Relaxed structures: EuHBr

In EuHBr, one Br atom in 8 was replaced by S or Se. All runs used one cell of 24 atoms, in which the atoms and the lattice relaxed.

S substituting for Br in EuHBr (P4/nmm), 1 in 8, spin-polarized, relaxed in PBEsol:
{"group": "I4mm", "cell": {"a": 8.064, "c": 14.012}, "sites": [["Br", "2a", 0, 0, 0.8273], ["Br", "4b", 0, 0.5, 0.3241], ["Br", "8c", 0.2491, 0.2491, 0.6734], ["Eu", "2a", 0, 0, 0.0941], ["Eu", "2a", 0, 0, 0.5772], ["Eu", "4b", 0, 0.5, 0.0944], ["Eu", "8c", 0.2438, 0.2438, 0.4037], ["H", "8d", 0, 0.2526, 0.9995], ["H", "8d", 0, 0.262, 0.5015], ["S", "2a", 0, 0, 0.3524]]}

S substituting for Br in EuHBr (P4/nmm), 1 in 8, spin-polarized, relaxed in r2SCAN:
{"group": "I4mm", "cell": {"a": 8.209, "c": 14.455}, "sites": [["Br", "2a", 0, 0, 0.8285], ["Br", "4b", 0, 0.5, 0.3243], ["Br", "8c", 0.2499, 0.2499, 0.6732], ["Eu", "2a", 0, 0, 0.0902], ["Eu", "2a", 0, 0, 0.5774], ["Eu", "4b", 0, 0.5, 0.0939], ["Eu", "8c", 0.2429, 0.2429, 0.4037], ["H", "8d", 0, 0.2536, 0.9991], ["H", "8d", 0, 0.2619, 0.5023], ["S", "2a", 0, 0, 0.3543]]}

Se substituting for Br in EuHBr (P4/nmm), 1 in 8, spin-polarized, relaxed in PBEsol:
{"group": "I4mm", "cell": {"a": 8.114, "c": 13.917}, "sites": [["Br", "2a", 0, 0, 0.8268], ["Br", "4b", 0, 0.5, 0.3251], ["Br", "8c", 0.246, 0.246, 0.6725], ["Eu", "2a", 0, 0, 0.1009], ["Eu", "2a", 0, 0, 0.5775], ["Eu", "4b", 0, 0.5, 0.0944], ["Eu", "8c", 0.2474, 0.2474, 0.4052], ["H", "8d", 0, 0.2506, 0.0015], ["H", "8d", 0, 0.2607, 0.5003], ["Se", "2a", 0, 0, 0.3383]]}

Se substituting for Br in EuHBr (P4/nmm), 1 in 8, spin-polarized, relaxed in r2SCAN:
{"group": "I4mm", "cell": {"a": 8.265, "c": 14.327}, "sites": [["Br", "2a", 0, 0, 0.8282], ["Br", "4b", 0, 0.5, 0.325], ["Br", "8c", 0.246, 0.246, 0.6722], ["Eu", "2a", 0, 0, 0.0995], ["Eu", "2a", 0, 0, 0.578], ["Eu", "4b", 0, 0.5, 0.0939], ["Eu", "8c", 0.2465, 0.2465, 0.405], ["H", "8d", 0, 0.2514, 0.0013], ["H", "8d", 0, 0.2604, 0.5008], ["Se", "2a", 0, 0, 0.3392]]}
